Relaxed structures: LiAgB2C2

In LiAgB2C2, every Ag atom was replaced by Cu, Au or Hg. Each began in the structure of LiAgB2C2, and the atoms and the lattice relaxed within its symmetry.

LiCuB2C2 (P-3m1), unstable to distortion according to a learned potential, relaxed in PBE:
{"group": "P-3m1", "cell": {"a": 2.753, "c": 7.245}, "sites": [["B", "2d", "1/3", "2/3", 0.2436], ["C", "2d", "1/3", "2/3", 0.7642], ["Cu", "1b", 0, 0, 0.5], ["Li", "1a", 0, 0, 0]]}

LiAuB2C2 (P-3m1), unstable to distortion according to a learned potential, relaxed in PBE:
{"group": "P-3m1", "cell": {"a": 2.719, "c": 10.778}, "sites": [["Au", "1b", 0, 0, 0.5], ["B", "2d", "1/3", "2/3", 0.1651], ["C", "2d", "1/3", "2/3", 0.84], ["Li", "1a", 0, 0, 0]]}

LiHgB2C2 (P-3m1), unstable to distortion according to a learned potential, relaxed in PBE:
{"group": "P-3m1", "cell": {"a": 2.767, "c": 9.887}, "sites": [["B", "2d", "1/3", "2/3", 0.178], ["C", "2d", "1/3", "2/3", 0.8262], ["Hg", "1b", 0, 0, 0.5], ["Li", "1a", 0, 0, 0]]}

LiAuB2C2 (P-3m1), held on the lattice of LiAgB2C2, relaxed in PBE:
{"group": "P-3m1", "cell": {"a": 2.783, "c": 7.933}, "sites": [["Au", "1b", 0, 0, 0.5], ["B", "2d", "1/3", "2/3", 0.2062], ["C", "2d", "1/3", "2/3", 0.8026], ["Li", "1a", 0, 0, 0]]}
